Tetragonal CsRbCaF4 from first principles

This crystal was built from CsRbCaCl4 (I4mm) by replacing Cl by F.

The geometry is from r2SCAN (our DFT code, 500 eV cutoff) under symmetry constraints. Single-point runs followed with the hybrid HSE06 (VASP). Values from PBEsol (our DFT code) and the machine-learned potential PET-MAD-S 1.6 follow a separate relaxation.

Computing times, on virtual CPUs of a shared AMD EPYC server
Method | k-points | One run
r2SCAN (our DFT code) | 5×5×5 | 26 s on 1 CPU
PBEsol (our DFT code) | 5×5×5 | 16 s on 1 CPU
HLE17 (VASP) | 5×5×5 | not given
rSCAN (VASP) | 5×5×5 | not given
r2SCANh (VASP) | 3×3×3 | not given
HSE06 (VASP) | 3×3×3 | not given
HSE06+BSE (VASP) | 5×5×5 | not given
PET-MAD-S 1.6 | n/a | under 1 s on 1 CPU
One run is the wall time to compute the 7-atom cell from scratch, at fixed geometry with those k-points, plus any analysis of its bands, orbitals and charges, which differs between methods. The time of a method with +BSE in its name includes its semilocal bands and screening, but not the run whose gap it borrows.

Property | Method and value
Band gap (eV) | r2SCAN gives 6.87, HSE06 gives 8.08, PBEsol gives 6.10
Formation energy (eV/atom) | r2SCAN gives −3.481, PBEsol gives −3.241, PET-MAD-S 1.6 gives −3.505
Volume per atom (Å³) | r2SCAN gives 20.52, PBEsol gives 20.20, PET-MAD-S 1.6 gives 20.56
Mean static permittivity | r2SCAN gives 10.7
Bulk modulus (GPa) | PBEsol gives 38, PET-MAD-S 1.6 gives 38
Harmonic-mean electron mass (m_e) | r2SCAN gives 0.507, PBEsol gives 0.485
Mean electronic permittivity | r2SCAN gives 2.13, PBEsol gives 2.25
Shear modulus (GPa) | PBEsol gives 17, PET-MAD-S 1.6 gives 18
Debye temperature from elasticity (K) | PBEsol gives 253, PET-MAD-S 1.6 gives 261

In r2SCAN the valence edge is mainly F p. Excitons were added by the Bethe-Salpeter equation (HSE06+BSE, in VASP), on PBEsol bands moved rigidly to the gap of HSE06. In tests, such excitons' binding energies lay up to 35% above those of published calculations. The ions are held still. In a polar crystal their screening weakens the real binding, at times severalfold if it is well under 1 eV. The equation's k-mesh and limited bands can put its refractive index 5% off, or 10% near the absorption edge. HSE06's gap is often 1 to 3 eV too narrow in a wide-gap crystal, and about 1 eV in a thin film, which puts the excitons too low by as much, and an index up to 15% too high. In HSE06+BSE, the lowest direct exciton's binding energy is 1.45 eV, the lowest bright exciton's energy is 6.69 eV and the mean refractive index at 589 nm is 1.54. The binding energy counts from the smallest direct gap, and that exciton is bright.

At 0 K, r2SCAN finds no imaginary vibration at the zone centre.

The crystal is tetragonal (I4mm). Its primitive cell in POSCAR format:
CsRbCaF4
1.0
-4.4546 0 0
0 -4.4546 0
-2.2273 2.2273 7.2403
F Ca Rb Cs
4 1 1 1
Direct
0.4875 0.5125 0.025
0.7981 0.2019 0.4038
0.6486 0.8514 0.7028
0.1486 0.3514 0.7028
0.6443 0.3557 0.7114
0.2894 0.7106 0.4211
0.9936 0.0064 0.0128

Ca has 6 F at 2.23 to 2.27 Å.